Relaxed structures: CsRbAgInCl6

In CsRbAgInCl6, every Ag atom was replaced by Li, Cu or Au. Each began in the structure of CsRbAgInCl6, and the atoms and the lattice relaxed within its symmetry.

CsRbAuInCl6 (F-43m), held on the lattice of CsRbAgInCl6, relaxed in PBEsol (GPAW):
{"group": "F-43m", "cell": {"a": 10.336}, "sites": [["Au", "4b", 0, 0, 0.5], ["Cl", "24f", 0, 0, 0.2456], ["Cs", "4c", 0.25, 0.25, 0.25], ["In", "4a", 0, 0, 0], ["Rb", "4d", 0.25, 0.25, 0.75]]}
